Relaxed structures: Rb3BiF6

One point defect at a time was put into Rb3BiF6: F vacancy (site 2 of 2); Rb interstitial; O interstitial. The perfect cell has 30 atoms. Its lattice was held, and the atoms relaxed.

A neutral F vacancy (site 2 of 2) in Rb3BiF6 (R3), 30-atom cell, spin-polarized, relaxed in r2SCAN:
29
Lattice="6.8289 0 0 -3.4144 5.914 0 0 0 16.3063" pbc="T T T"
Rb -3.304 5.871 0.017
F 1.166 2.572 0.503
F 0.729 5.527 0.464
F -1.566 3.7 0.559
Rb 3.618 1.956 2.003
Rb 0.177 3.987 2.855
F 2.752 3.882 3.717
F 2.273 0.307 3.796
F -1.175 2.173 4.287
Bi 0.082 0.011 4.603
Rb 3.42 1.989 5.791
F 1.716 5.704 5.962
F 0.794 1.424 6.214
Rb -0.164 3.903 6.702
Rb 6.591 0.081 8.416
F 5.124 2.487 8.554
F 1.897 3.508 8.726
F -0.826 5.902 8.731
Bi 3.233 1.958 9.76
Rb -0.16 3.945 10.626
F 4.454 0.616 11.104
F 1.563 1.725 11.221
F 3.924 3.534 11.181
Rb 3.365 5.872 12.563
Rb 3.438 1.917 13.633
F -1.285 5.454 14.303
F -0.687 1.941 14.403
F 2.141 4.244 14.391
Bi 0.082 3.901 15.392

A neutral F vacancy (site 2 of 2) in Rb3BiF6 (R3), 30-atom cell, spin-polarized, relaxed in PBEsol:
29
Lattice="6.7595 0 0 -3.3798 5.8539 0 0 0 16.7522" pbc="T T T"
F 1.099 2.509 0.492
F -1.644 3.679 0.532
F 0.721 5.459 0.503
Rb 3.477 1.917 1.916
Rb 0.087 3.862 2.87
F 2.676 3.833 3.742
F 2.16 0.261 3.754
F 5.439 1.836 3.933
Bi -3.303 5.782 4.721
Rb 3.384 1.896 5.643
F 0.721 1.518 6.218
F 1.706 5.635 6.163
Rb -0.034 3.906 7.225
Rb 6.637 0.105 8.515
F 2.605 0.047 9.102
F 5.261 2.427 9.05
F 1.978 3.557 9.128
Bi 3.294 1.98 10.17
Rb -0.077 3.94 11.051
F 4.394 0.615 11.564
F 1.61 1.757 11.613
F 3.981 3.53 11.617
Rb 3.353 5.853 12.943
Rb 3.385 1.936 14.002
F -1.278 5.435 14.73
F -0.7 1.963 14.773
F 2.046 4.232 14.752
Bi 0.038 3.879 15.835
Rb -3.328 5.826 16.7

A neutral F vacancy (site 2 of 2) in Rb3BiF6 (R3), 30-atom cell, spin-polarized, relaxed in r2SCAN+rVV10:
29
Lattice="6.8134 0 0 -3.4067 5.9006 0 0 0 15.741" pbc="T T T"
Rb -3.249 5.819 0.075
F 0.727 5.519 0.382
F 1.214 2.551 0.482
F -1.499 3.672 0.527
Rb 3.67 1.939 1.895
Rb 0.232 4.017 2.776
F 2.825 3.916 3.517
F 2.297 0.333 3.671
F -1.163 2.2 4.137
Bi 0.087 0.076 4.414
Rb 3.41 2.059 5.61
F 1.668 5.722 5.708
F 0.799 1.485 6.029
Rb -0.218 3.949 6.467
Rb 6.505 0.1 8.172
F 5.069 2.494 8.23
F 1.825 3.554 8.453
F -0.942 5.822 8.487
Bi 3.163 1.944 9.395
Rb -0.207 3.927 10.368
F 4.419 0.614 10.701
F 3.887 3.469 10.815
F 1.553 1.752 10.905
Rb 3.345 5.824 12.074
Rb 3.451 1.856 13.236
F -1.275 5.364 13.71
F -0.671 1.858 13.908
F 2.223 4.204 13.903
Bi 0.126 3.848 14.787

A neutral O interstitial in Rb3BiF6 (R3), 30-atom cell, spin-polarized, relaxed in r2SCAN:
31
Lattice="6.8289 0 0 -3.4144 5.914 0 0 0 16.3063" pbc="T T T"
Rb 3.311 5.866 0.134
F -1.86 3.533 0.276
F 0.41 5.511 0.545
F 0.844 2.614 0.613
Rb 3.23 2.023 1.794
F 3.519 4.655 2.726
Rb -0.529 4.03 2.803
F 1.736 0.668 3.718
F 5.398 1.485 3.69
O 1.779 4.193 4.533
Bi 3.26 5.84 4.606
F -2.295 4.442 5.688
Rb 3.308 1.896 5.793
F 0.625 1.346 6.097
F 1.767 5.876 6.312
Rb 0.03 3.862 7.062
Rb 3.43 5.869 8.524
F 2.103 3.436 8.855
F -0.664 5.827 8.914
F -1.331 2.341 8.959
Bi 3.443 1.885 9.921
Rb 0.02 3.866 10.9
F 1.739 1.664 11.318
F 4.05 3.474 11.342
F 4.474 0.541 11.353
Rb 3.421 5.842 12.623
Rb 3.424 1.946 13.776
F -0.677 1.96 14.309
F 2.06 4.265 14.447
F -1.374 5.534 14.397
Bi -0.064 3.91 15.362

A neutral O interstitial in Rb3BiF6 (R3), 30-atom cell, spin-polarized, relaxed in PBEsol:
31
Lattice="6.7595 0 0 -3.3798 5.8539 0 0 0 16.7522" pbc="T T T"
Rb 3.281 5.77 0.14
F -1.833 3.528 0.37
F 0.863 2.52 0.646
F 0.47 5.439 0.592
Rb 3.233 1.975 1.813
Rb -0.45 3.99 2.867
F 3.485 4.559 2.854
F 1.746 0.681 3.782
F 5.367 1.492 3.762
Bi 3.249 5.787 4.696
O 1.699 4.247 4.759
Rb 3.274 1.91 5.799
F -2.238 4.411 5.829
F 0.611 1.367 6.213
F 1.701 5.814 6.435
Rb 0.02 3.831 7.282
Rb 3.381 5.819 8.624
F 2.086 3.403 9.118
F 5.382 2.297 9.181
F -0.672 5.814 9.16
Bi 3.386 1.876 10.25
Rb 0 3.835 11.102
F 4.428 0.504 11.674
F 1.666 1.664 11.66
F 4.033 3.467 11.678
Rb 3.375 5.781 13.04
Rb 3.374 1.903 14.07
F -0.712 1.928 14.778
F -1.327 5.445 14.818
F 2.03 4.181 14.871
Bi -0.053 3.843 15.851

A neutral O interstitial in Rb3BiF6 (R3), 30-atom cell, spin-polarized, relaxed in HSE06:
31
Lattice="6.8328 0 0 -3.4164 5.9174 0 0 0 16.9109" pbc="T T T"
Rb 3.303 5.837 0.147
F -1.85 3.54 0.333
F 0.86 2.575 0.627
F 0.419 5.494 0.585
Rb 3.238 2.017 1.865
Rb -0.488 4.019 2.879
F 3.576 4.687 2.854
F 5.466 1.468 3.823
F 1.769 0.659 3.898
O 1.836 4.184 4.621
Bi 3.3 5.84 4.757
Rb 3.338 1.886 5.937
F -2.281 4.465 5.897
F 0.604 1.377 6.237
F 1.777 5.844 6.455
Rb 0.021 3.879 7.378
Rb 3.404 5.894 8.708
F 2.112 3.444 9.226
F 5.427 2.33 9.293
F -0.687 5.903 9.254
Bi 3.416 1.907 10.361
Rb -0.011 3.886 11.234
F 4.453 0.54 11.775
F 1.701 1.691 11.757
F 4.052 3.492 11.78
Rb 3.4 5.856 13.162
Rb 3.399 1.939 14.244
F -0.715 1.982 14.907
F 2.028 4.243 15.019
F -1.346 5.492 14.954
Bi -0.07 3.894 16
